Relaxed structures: FeAl

Films of FeAl were cut with (001), (010) or (110) faces. Each has the bulk's composition, and bare surfaces. Indices refer to the conventional cell of the ordered crystal (Imma). On the cubic axes of the simpler crystal in which Al and Fe aren't told apart, (001) is of the type {110}, (010) is of the type {110} and (110) is of the type {211}. The in-plane lattice was held at the bulk's, and all atoms relaxed.

The (001) surface of FeAl (Imma), 12.2 Å film, spin-polarized, relaxed in r2SCAN:
12
Lattice="4.0116 0 0 0 3.1339 0 0 0 23.4135" pbc="T T F"
Al 3.009 1.567 6.504
Fe 1.003 0 6.796
Fe 1.003 1.567 8.584
Al 3.009 0 8.745
Al 1.003 0 10.607
Fe 3.009 1.567 10.798
Fe 3.009 0 12.615
Al 1.003 1.567 12.807
Al 3.009 1.567 14.668
Fe 1.003 0 14.83
Fe 1.003 1.567 16.618
Al 3.009 0 16.909

The (001) surface of FeAl (Imma), 12.2 Å film, spin-polarized, relaxed in PBEsol:
12
Lattice="3.9833 0 0 0 2.9964 0 0 0 23.4135" pbc="T T F"
Al 2.987 1.498 6.431
Fe 0.996 0 6.773
Fe 0.996 1.498 8.552
Al 2.987 0 8.733
Al 0.996 0 10.586
Fe 2.987 1.498 10.785
Fe 2.987 0 12.629
Al 0.996 1.498 12.828
Al 2.987 1.498 14.681
Fe 0.996 0 14.862
Fe 0.996 1.498 16.64
Al 2.987 0 16.983

The (001) surface of FeAl (Imma), 12.2 Å film, spin-polarized, relaxed in r2SCAN+rVV10:
12
Lattice="4.0022 0 0 0 3.1255 0 0 0 23.4135" pbc="T T F"
Al 3.002 1.563 6.505
Fe 1.001 0 6.808
Fe 1.001 1.563 8.594
Al 3.002 0 8.749
Al 1.001 0 10.61
Fe 3.002 1.563 10.798
Fe 3.002 0 12.616
Al 1.001 1.563 12.803
Al 3.002 1.563 14.665
Fe 1.001 0 14.819
Fe 1.001 1.563 16.606
Al 3.002 0 16.908

The (010) surface of FeAl (Imma), 8.0 Å film, spin-polarized, relaxed in r2SCAN:
16
Lattice="3.1339 0 0 0 8.0955 0 0 0 18.9749" pbc="T T F"
Fe 0 1.115 6.498
Fe 1.567 2.933 6.498
Al 0 4.945 6.453
Al 1.567 7.199 6.453
Al 1.567 0.919 8.495
Al 0 3.129 8.495
Fe 1.567 5.159 8.465
Fe 0 6.985 8.465
Fe 0 1.111 10.51
Fe 1.567 2.937 10.51
Al 0 4.967 10.48
Al 1.567 7.177 10.48
Al 1.567 0.897 12.522
Al 0 3.151 12.522
Fe 1.567 5.162 12.477
Fe 0 6.981 12.477

The (010) surface of FeAl (Imma), 8.0 Å film, spin-polarized, relaxed in PBEsol:
16
Lattice="2.9964 0 0 0 8.1654 0 0 0 18.9749" pbc="T T F"
Al 0 4.958 6.439
Al 1.498 7.29 6.439
Fe 0 1.16 6.534
Fe 1.498 2.923 6.534
Al 1.498 0.916 8.501
Al 0 3.167 8.501
Fe 1.498 5.211 8.472
Fe 0 7.037 8.472
Fe 0 1.128 10.502
Fe 1.498 2.955 10.502
Al 0 4.999 10.473
Al 1.498 7.249 10.473
Fe 1.498 5.243 12.441
Fe 0 7.005 12.441
Al 1.498 0.875 12.536
Al 0 3.208 12.536

The (010) surface of FeAl (Imma), 8.0 Å film, spin-polarized, relaxed in r2SCAN+rVV10:
16
Lattice="3.1255 0 0 0 8.0797 0 0 0 18.9749" pbc="T T F"
Fe 0 1.113 6.503
Fe 1.563 2.927 6.503
Al 0 4.934 6.451
Al 1.563 7.185 6.451
Al 1.563 0.917 8.498
Al 0 3.122 8.498
Fe 1.563 5.148 8.464
Fe 0 6.971 8.464
Fe 0 1.108 10.511
Fe 1.563 2.932 10.511
Al 0 4.957 10.477
Al 1.563 7.162 10.477
Al 1.563 0.894 12.524
Al 0 3.146 12.524
Fe 1.563 5.153 12.472
Fe 0 6.966 12.472

The (110) surface of FeAl (Imma), 9.6 Å film, spin-polarized, relaxed in r2SCAN:
16
Lattice="4.7809 0.0631 0 -2.129 4.2812 0 0 0 21.3811" pbc="T T F"
Al -0.092 1.744 6.328
Fe 1.154 3.951 6.435
Fe 2.285 1.684 7.486
Al -1.267 3.829 7.553
Fe -0.453 1.382 8.84
Al 1.046 3.468 8.899
Fe -1.483 3.182 10.043
Al 1.791 1.166 10.063
Al 4.171 0.833 11.318
Fe 0.535 3.035 11.338
Fe 1.635 0.554 12.541
Al 2.788 2.812 12.482
Al 0.32 2.388 13.828
Fe 3.678 0.315 13.895
Fe 2.68 2.329 14.946
Al 1.274 0.192 15.053

The (110) surface of FeAl (Imma), 9.6 Å film, spin-polarized, relaxed in PBEsol:
16
Lattice="4.7833 0 0 -2.1862 4.2545 0 0 0 21.3811" pbc="T T F"
Al 0.032 2.061 6.498
Fe 3.395 0.003 6.781
Fe 2.307 1.913 7.63
Al -1.227 4.047 7.623
Fe -0.455 1.426 8.864
Al 1.024 3.476 9.032
Fe -1.488 3.17 10.028
Al 1.771 1.178 10.087
Al 4.17 0.718 11.294
Fe 0.459 2.98 11.353
Al 2.731 2.675 12.349
Fe 1.612 0.469 12.517
Al 0.198 2.103 13.758
Fe 1.447 4.237 13.751
Fe 2.546 1.893 14.6
Al -1.061 4.089 14.883

The (110) surface of FeAl (Imma), 9.6 Å film, spin-polarized, relaxed in r2SCAN+rVV10:
16
Lattice="4.7708 0.0619 0 -2.1254 4.2717 0 0 0 21.3811" pbc="T T F"
Al -0.092 1.74 6.329
Fe 1.152 3.943 6.443
Fe 2.279 1.681 7.495
Al -1.264 3.821 7.56
Fe -0.45 1.382 8.842
Al 1.044 3.463 8.903
Fe -1.48 3.175 10.045
Al 1.788 1.163 10.066
Al 4.162 0.83 11.315
Fe 0.534 3.028 11.336
Fe 1.629 0.549 12.539
Al 2.78 2.802 12.478
Al 0.317 2.382 13.821
Fe 3.671 0.312 13.886
Fe 2.672 2.322 14.938
Al 1.271 0.191 15.053
